Relaxed structures: K3AuO

In K3AuO, a fraction x of the K atoms was replaced by Rb. Every composition used one cell of 5 atoms with 3 of these sites, and the atoms and the lattice relaxed.

K3AuO (Pm-3m), relaxed in PBEsol (Quantum ESPRESSO):
{"group": "Pm-3m", "cell": {"a": 5.178}, "sites": [["Au", "1a", 0, 0, 0], ["K", "3c", 0, 0.5, 0.5], ["O", "1b", 0.5, 0.5, 0.5]]}

K3AuO (Pm-3m), relaxed in PW91 (GPAW):
{"group": "Pm-3m", "cell": {"a": 5.297}, "sites": [["Au", "1a", 0, 0, 0], ["K", "3c", 0, 0.5, 0.5], ["O", "1b", 0.5, 0.5, 0.5]]}

K3AuO (Pm-3m), relaxed in LAK (VASP):
{"group": "Pm-3m", "cell": {"a": 5.246}, "sites": [["Au", "1a", 0, 0, 0], ["K", "3c", 0, 0.5, 0.5], ["O", "1b", 0.5, 0.5, 0.5]]}

RbK2AuO (P4/mmm), relaxed in PW91 (GPAW):
{"group": "P4/mmm", "cell": {"a": 5.292, "c": 5.624}, "sites": [["Au", "1a", 0, 0, 0], ["K", "2e", 0, 0.5, 0.5], ["O", "1d", 0.5, 0.5, 0.5], ["Rb", "1c", 0.5, 0.5, 0]]}

RbK2AuO (P4/mmm), relaxed in LAK (VASP):
{"group": "P4/mmm", "cell": {"a": 5.247, "c": 5.571}, "sites": [["Au", "1a", 0, 0, 0], ["K", "2e", 0, 0.5, 0.5], ["O", "1d", 0.5, 0.5, 0.5], ["Rb", "1c", 0.5, 0.5, 0]]}

RbK2AuO (P4/mmm), relaxed in PBE (CP2K):
{"group": "P4/mmm", "cell": {"a": 5.326, "c": 5.691}, "sites": [["Au", "1a", 0, 0, 0], ["K", "2e", 0, 0.5, 0.5], ["O", "1d", 0.5, 0.5, 0.5], ["Rb", "1c", 0.5, 0.5, 0]]}

Rb2KAuO (P4/mmm), relaxed in PBE (CP2K):
{"group": "P4/mmm", "cell": {"a": 5.689, "c": 5.293}, "sites": [["Au", "1a", 0, 0, 0], ["K", "1c", 0.5, 0.5, 0], ["O", "1d", 0.5, 0.5, 0.5], ["Rb", "2e", 0, 0.5, 0.5]]}

Rb3AuO (Pm-3m), relaxed in PBEsol (Quantum ESPRESSO):
{"group": "Pm-3m", "cell": {"a": 5.469}, "sites": [["Au", "1a", 0, 0, 0], ["O", "1b", 0.5, 0.5, 0.5], ["Rb", "3c", 0, 0.5, 0.5]]}

Rb3AuO (Pm-3m), relaxed in PW91 (GPAW):
{"group": "Pm-3m", "cell": {"a": 5.597}, "sites": [["Au", "1a", 0, 0, 0], ["O", "1b", 0.5, 0.5, 0.5], ["Rb", "3c", 0, 0.5, 0.5]]}
